Computed properties of CdCS3 (R-3c)

CdCS3 was modelled from CdCO3 (R-3c) by replacing O by S.

Method
VASP relaxed the cell in PBEsol, with PBE PAW potentials (C, S, Cd), a 520 eV cutoff, Gaussian smearing of 0.02 eV. That geometry also served for the hybrid PBE0@PBE (GPAW). A copy was also relaxed with the machine-learned potential SevenNet-0+D3(BJ).

Computing times, on virtual CPUs of a shared server
Method | k-points | One run
PBEsol (VASP) | 5×5×5 | not given
r2SCAN (GPAW) | 5×5×5 | 7.9 min on 4 CPUs
PBE0@PBE (GPAW) | 3×3×3 | 1.9 min on 4 CPUs
SevenNet-0+D3(BJ) | n/a | under 1 s on 1 CPU
One run is the wall time to compute the 10-atom cell from scratch, at fixed geometry with those k-points, plus any analysis of its bands, orbitals and charges, which differs between methods.

A machine-learned potential finds that this structure, once disturbed, distorts and gains at least 75 meV per atom. The PBE0@PBE k-mesh misses a band edge, which was reached by a step of 0.24 eV along the PBEsol bands. The formation energy's elemental references include diamond-cubic C and the S8 molecule.

Properties
Property | Method and value
Band gap (eV) | PBEsol gives 0.63, PBE0@PBE gives 2.26
Formation energy (eV/atom) | PBEsol gives 0.012, SevenNet-0+D3(BJ) gives −0.100
Volume per atom (Å³) | PBEsol gives 19.59, SevenNet-0+D3(BJ) gives 19.77
Bulk modulus (GPa) | PBEsol gives 54, SevenNet-0+D3(BJ) gives 55
Harmonic-mean electron mass (m_e) | PBEsol gives 0.494

In PBEsol the gap is indirect; the valence edge is mainly S p; the conduction edge is mainly C p and S p.

Stability
At 0 K, PBEsol finds it unstable, with imaginary vibration at the zone centre (down to 65i cm⁻¹).

Structure
data_CdCS3
_symmetry_space_group_name_H-M 'R-3c'
_symmetry_Int_Tables_number 167
_cell_length_a 5.99
_cell_length_b 5.99
_cell_length_c 18.909
_cell_angle_alpha 90
_cell_angle_beta 90
_cell_angle_gamma 120
loop_
_atom_site_label
_atom_site_fract_x
_atom_site_fract_y
_atom_site_fract_z
C1 0 0 0.25
S1 0 0.7157 0.25
Cd1 0 0 0